Relaxed structures: IrPt7

In IrPt7, one Ir atom in 4 was replaced by Ag or In. All runs used one cell of 32 atoms, in which the atoms and the lattice relaxed.

IrPt7 (Cmmm), relaxed in PBEsol:
{"group": "Cmmm", "cell": {"a": 5.529, "b": 11.05, "c": 3.905}, "sites": [["Ir", "2c", 0, 0.5, 0.5], ["Pt", "2d", 0, 0, 0.5], ["Pt", "4j", 0, 0.2516, 0.5], ["Pt", "8p", 0.248, 0.3763, 0]]}

Ag substituting for Ir in IrPt7 (Cmmm), 1 in 4, relaxed in PBEsol:
{"group": "Fmmm", "cell": {"a": 7.817, "b": 11.075, "c": 22.143}, "sites": [["Ag", "4a", 0, 0, 0], ["Ir", "4b", 0, 0, 0.5], ["Ir", "8c", 0, 0.25, 0.25], ["Pt", "8h", 0, 0.248, 0.5], ["Pt", "8i", 0, 0, 0.1257], ["Pt", "8i", 0, 0, 0.2517], ["Pt", "8i", 0, 0, 0.3759], ["Pt", "16m", 0, 0.2471, 0.1262], ["Pt", "32p", 0.2471, 0.1249, 0.4377], ["Pt", "32p", 0.2494, 0.126, 0.1882]]}

In substituting for Ir in IrPt7 (Cmmm), 1 in 4, relaxed in PBEsol:
{"group": "Fmmm", "cell": {"a": 7.832, "b": 11.107, "c": 22.152}, "sites": [["In", "4a", 0, 0, 0], ["Ir", "4b", 0, 0, 0.5], ["Ir", "8c", 0, 0.25, 0.25], ["Pt", "8h", 0, 0.2483, 0.5], ["Pt", "8i", 0, 0, 0.126], ["Pt", "8i", 0, 0, 0.2518], ["Pt", "8i", 0, 0, 0.3762], ["Pt", "16m", 0, 0.2471, 0.1268], ["Pt", "32p", 0.2469, 0.1251, 0.4375], ["Pt", "32p", 0.2498, 0.1259, 0.1883]]}
